V6CrOsRu4 (Immm)

V6CrOsRu4 was built from V6CrRu5 (Immm) by replacing 20% of the Ru by Os in an ordered pattern.

The DFT code relaxed the cell in r2SCAN, with the DFT code's soft PAW datasets, plane waves to 500 eV, Gaussian smearing of 0.1 eV. A copy was also relaxed with the hybrid HSE06 and PBEsol.

Computing times, on virtual CPUs of a shared AMD EPYC server
Method | k-points | One run
r2SCAN | 7×7×7 | 1.7 min on 1 CPU
PBEsol | 7×7×7 | 88 s on 2 CPUs
r2SCAN+rVV10 | 7×7×7 | 72 s on 1 CPU
HSE06 | 7×7×7 | 76 s on 12 CPUs
One run is the wall time to compute the 12-atom cell from scratch, at fixed geometry with those k-points, plus any analysis of its bands, orbitals and charges, which differs between methods.

The properties listed below are for a state with no moment on Cr. HSE06 tends to make a metal's bands too wide and its moments too large, so a GGA is often nearer to measurement. The density of states is a broadened average over interpolated bands, and can be 20% or more from the value at the Fermi level itself.

The crystal is orthorhombic (Immm). Its primitive cell in extended XYZ format, in Å:
12
Lattice="-4.192 0 0 0 5.9548 0 2.096 -2.9774 -6.3228" pbc="T T T"
V 0 1.429 0
V 0 4.526 0
V -2.096 4.507 -2.034
V 0 -1.53 -4.289
V -2.096 1.448 -2.034
V 0 1.53 -4.289
Cr -2.096 0 0
Os -2.096 2.977 0
Ru -2.096 2.977 -4.166
Ru 0 0 -2.157
Ru 0 2.977 -2.12
Ru -2.096 0 -4.203

At 0 K, PBEsol finds no imaginary vibration at the zone centre. Its r2SCAN energy of mixing from V6CrRu5 and V6CrOs5 in the Immm structure is −4 meV/atom.

Property | Method and value
Formation energy (eV/atom) | r2SCAN gives −0.305, HSE06 gives −0.316, PBEsol gives −0.261
Volume per atom (Å³) | r2SCAN gives 13.15, HSE06 gives 12.94, PBEsol gives 12.94
Bulk modulus (GPa) | r2SCAN gives 274, PBEsol gives 279
Density of states within 0.4 eV of E_F (states/eV per atom) | r2SCAN gives 1.08, HSE06 gives 0.81, PBEsol gives 1.10
Shear modulus (GPa) | r2SCAN gives 115, PBEsol gives 115
Debye temperature from elasticity (K) | r2SCAN gives 479, PBEsol gives 476

It has no band gap in r2SCAN, and the states at the Fermi level are mainly V d. It has none in HSE06 either.